Hf2VRh9 (P-3m1)

Hf2VRh9 was modelled from VRh3 (Pm-3m) by replacing 66.7% of the V by Hf in an ordered pattern.

r2SCAN: meta-GGA DFT, gave the structure
HISS: hybrid DFT, relaxed for itself
PBEsol: plane-wave DFT, relaxed for itself
SevenNet-0: machine-learned potential, relaxed for itself

Computing times, on virtual CPUs of a shared AMD EPYC server
Method | k-points | One run
r2SCAN | 7×7×5 | 94 s on 1 CPU
PBEsol | 7×7×5 | 59 s on 1 CPU
r2SCAN+SOC | 7×7×5 | 2.3 min on 2 CPUs
HISS | 7×7×5 | 2.1 min on 12 CPUs
SevenNet-0 | n/a | under 1 s on 1 CPU
One run is the wall time to compute the 12-atom cell from scratch, at fixed geometry with those k-points, plus any analysis of its bands, orbitals and charges, which differs between methods.

HISS tends to make a metal's bands too wide and its moments too large, so a GGA is often nearer to measurement. HISS is a doubly range-separated hybrid on PBE, with exact exchange only at middle range. The density of states is a broadened average over interpolated bands, and can be 20% or more from the value at the Fermi level itself.

data_Hf2VRh9
_symmetry_space_group_name_H-M 'P-3m1'
_symmetry_Int_Tables_number 164
_cell_length_a 5.476
_cell_length_b 5.476
_cell_length_c 6.698
_cell_angle_alpha 90
_cell_angle_beta 90
_cell_angle_gamma 120
loop_
_atom_site_label
_atom_site_fract_x
_atom_site_fract_y
_atom_site_fract_z
Hf1 0.3333 0.6667 0.1604
V1 0 0 0.5
Rh1 0.3262 0.1631 0.1757
Rh2 0 0.5 0.5

Formation energy (eV/atom): r2SCAN gives −0.650, PBEsol gives −0.612, SevenNet-0 gives −0.635
Volume per atom (Å³): r2SCAN gives 14.50, HISS gives 14.20, PBEsol gives 14.27, SevenNet-0 gives 14.91
Bulk modulus (GPa): PBEsol gives 258, SevenNet-0 gives 224
Density of states within 0.4 eV of E_F (states/eV per atom): r2SCAN gives 0.76, HISS gives 0.44, PBEsol gives 0.82
Shear modulus (GPa): PBEsol gives 141, SevenNet-0 gives 60
Debye temperature from elasticity (K): PBEsol gives 450, SevenNet-0 gives 300

It has no band gap in r2SCAN, and the states at the Fermi level are mainly Rh d. It has none in HISS either.

At 0 K, r2SCAN finds no imaginary vibration at the zone centre. Its r2SCAN energy of mixing from VRh3 and HfRh3 in the Pm-3m structure is +9 meV/atom.